Relaxed structures: LaZn4

Shear strain was applied to LaZn4 between [001] and [100]. The strain is the decrease of the right angle between them, in hundredths of a radian. Only the atoms relaxed in the strained cells.

LaZn4 (Cmcm), relaxed in r2SCAN (VASP):
{"group": "Cmcm", "cell": {"a": 6.287, "b": 10.196, "c": 6.035}, "sites": [["La", "4c", 0, 0.233, 0.75], ["Zn", "4c", 0, 0.1082, 0.25], ["Zn", "4c", 0, 0.3515, 0.25], ["Zn", "8e", 0.2168, 0.5, 0]]}

LaZn4 (Cmcm), relaxed in PBEsol (VASP):
{"group": "Cmcm", "cell": {"a": 6.249, "b": 10.106, "c": 5.948}, "sites": [["La", "4c", 0, 0.2318, 0.75], ["Zn", "4c", 0, 0.1066, 0.25], ["Zn", "4c", 0, 0.349, 0.25], ["Zn", "8e", 0.2148, 0.5, 0]]}

LaZn4 (Cmcm), +1.8% shear strain between [001] and [100], relaxed in r2SCAN (VASP):
{"group": "C2/c", "cell": {"a": 6.287, "b": 10.197, "c": 6.036, "beta": 91.03}, "sites": [["La", "4e", 0, 0.2329, 0.75], ["Zn", "4e", 0, 0.1079, 0.25], ["Zn", "4e", 0, 0.3513, 0.25], ["Zn", "8f", 0.2163, 0.4992, 0.9999]]}

LaZn4 (Cmcm), +1.8% shear strain between [001] and [100], relaxed in PBEsol (VASP):
{"group": "C2/c", "cell": {"a": 6.249, "b": 10.106, "c": 5.948, "beta": 91.03}, "sites": [["La", "4e", 0, 0.2318, 0.75], ["Zn", "4e", 0, 0.1066, 0.25], ["Zn", "4e", 0, 0.3489, 0.25], ["Zn", "8f", 0.2147, 0.4989, 0.9997]]}

LaZn4 (Cmcm), +3.6% shear strain between [001] and [100], relaxed in r2SCAN (VASP):
{"group": "C2/c", "cell": {"a": 6.288, "b": 10.197, "c": 6.037, "beta": 92.06}, "sites": [["La", "4e", 0, 0.2327, 0.75], ["Zn", "4e", 0, 0.1077, 0.25], ["Zn", "4e", 0, 0.3509, 0.25], ["Zn", "8f", 0.2157, 0.4984, 0.0001]]}

LaZn4 (Cmcm), +3.6% shear strain between [001] and [100], relaxed in PBEsol (VASP):
{"group": "C2/c", "cell": {"a": 6.25, "b": 10.106, "c": 5.949, "beta": 92.06}, "sites": [["La", "4e", 0, 0.2318, 0.75], ["Zn", "4e", 0, 0.1065, 0.25], ["Zn", "4e", 0, 0.3488, 0.25], ["Zn", "8f", 0.2144, 0.4978, 0.9995]]}

LaZn4 (Cmcm), +5.4% shear strain between [001] and [100], relaxed in r2SCAN (VASP):
{"group": "C2/c", "cell": {"a": 6.289, "b": 10.197, "c": 6.038, "beta": 93.09}, "sites": [["La", "4e", 0, 0.2323, 0.75], ["Zn", "4e", 0, 0.1075, 0.25], ["Zn", "4e", 0, 0.3506, 0.25], ["Zn", "8f", 0.2149, 0.4975, 0.0003]]}

LaZn4 (Cmcm), +5.4% shear strain between [001] and [100], relaxed in PBEsol (VASP):
{"group": "C2/c", "cell": {"a": 6.251, "b": 10.106, "c": 5.95, "beta": 93.09}, "sites": [["La", "4e", 0, 0.2317, 0.75], ["Zn", "4e", 0, 0.1064, 0.25], ["Zn", "4e", 0, 0.3485, 0.25], ["Zn", "8f", 0.2141, 0.4967, 0.9993]]}
